Orthorhombic Eu3AlBi3 from first principles

The starting structure is that of Ba3AlSb3 (Cmce), with Ba replaced by Eu, and Sb replaced by Bi.

Method
VASP relaxed the atoms and the lattice in PBE+U, with PBE PAW potentials (Al, Eu, Bi), a 520 eV cutoff, Gaussian smearing of 0.1 eV, U = 6 eV on Eu f and 4×4×2 k-points along the computed cell's own vectors. The spins are collinear and spin–orbit coupling is left out, so no moment has an orbital part. An atom's moment is the part within a sphere round it, so the atoms' moments needn't add up to the cell's.

Computing times, on virtual CPUs of a shared server
Method | k-points | Work | Runs | Total CPU time
PBE+U (VASP) | 4×4×2 | 1 cell of 28 atoms, relaxed | 3 | 84 h
A total includes any relaxation, mostly from another method's geometry, and further runs for band edges, spin states, other properties or references, whose cells and meshes can differ.

The PBE+U formation energy is against the pure elements, each relaxed by the same method, and has no fitted corrections. In a test on known compounds, such values lay typically 0.05 eV per atom from measured enthalpies, and over 0.18 in one case of ten. It doesn't show whether the crystal is stable against other compounds.

Results
Property | Method and value
Net spin moment of the 28-atom cell | PBE+U gives 84.01 μB
Formation energy | PBE+U gives −0.699 eV/atom
Volume | PBE+U gives 36.06 Å³ per atom

In PBE+U the state given has parallel spins, and no gap or one of under 0.1 eV. Its spins started with sizes of 7 μB on Eu. The crystal was relaxed from a start with parallel spins. No other order was tried, so the true one is left open. The relaxation kept the symmetry of the atoms and their starting spins. Any distortions of under 0.02 Å were then averaged out.

Structure
The crystal is orthorhombic, Cmce (No. 64), with a = 20.827 Å, b = 7.026 Å, c = 13.802 Å. These and the sites are of the conventional cell, and the computed one has 28 atoms.

Element | Site | Position | Spin moment in PBE+U (μB)
Al | 8d | 0.0868, 0, 0 | 0.00
Eu | 16g | 0.3251, 0.2032, 0.1271 | 6.74
Eu | 8f | 0, 0.3031, 0.1415 | 6.74
Bi | 16g | 0.1622, 0.2184, 0.1259 | −0.07
Bi | 8f | 0, 0.2828, 0.3870 | −0.06